Mg7HgO8 (R-3m)

Mg7HgO8 was derived from Mg7ZnO8 (R-3m; itself made from MgO by substitution) by replacing Zn by Hg.

Structure relaxed by r2SCAN in the program VASP. Also run on that structure: the hybrid HSE06 (VASP). Relaxed separately: PBEsol (VASP) and the machine-learned potential PET-OMat-S+D3(BJ).

Computing times, on virtual CPUs of a shared Intel Xeon server
Method | k-points | One run
r2SCAN (VASP) | 9×9×9 | 3.9 min on 16 CPUs
PBEsol (VASP) | 9×9×9 | 3.3 min on 2 CPUs
HSE06 (VASP) | 5×5×5 | 34 min on 16 CPUs
PET-OMat-S+D3(BJ) | n/a | under 1 s on 1 CPU
One run is the wall time to compute the 16-atom cell from scratch, at fixed geometry with those k-points, plus any analysis of its bands, orbitals and charges, which differs between methods.

A machine-learned potential finds that this structure, once disturbed, distorts and gains at least 37 meV per atom. Spin-orbit coupling is left out of the properties listed below, though the crystal holds Hg.

data_Mg7HgO8
_symmetry_space_group_name_H-M 'R-3m'
_symmetry_Int_Tables_number 166
_cell_length_a 3.009
_cell_length_b 3.009
_cell_length_c 60.34
_cell_angle_alpha 90
_cell_angle_beta 90
_cell_angle_gamma 120
loop_
_atom_site_label
_atom_site_fract_x
_atom_site_fract_y
_atom_site_fract_z
O1 0 0 0.4401
O2 0 0 0.1866
O3 0 0 0.0668
O4 0 0 0.3053
Mg1 0 0 0.2466
Mg2 0 0 0.1267
Mg3 0 0 0.5
Mg4 0 0 0.3801
Hg1 0 0 0

Mg has 6 O at 2.07 to 2.12 Å; Hg has 6 O at 2.43 Å.

Property | Method and value
Band gap (eV) | r2SCAN gives 1.76, HSE06 gives 2.67, PBEsol gives 1.43
Formation energy (eV/atom) | r2SCAN gives −2.651, PBEsol gives −2.467
Volume per atom (Å³) | r2SCAN gives 9.86, PBEsol gives 9.92, PET-OMat-S+D3(BJ) gives 9.98
Harmonic-mean electron mass (m_e) | PBEsol gives 0.680
Harmonic-mean hole mass (m_e) | PBEsol gives 4.91
Long-wavelength refractive index | PBEsol gives 2.00

In r2SCAN the gap is direct; the valence edge is mainly O p; the conduction edge is mainly O p and Hg s.

At 0 K, PBEsol finds a vibration that is very soft or unstable.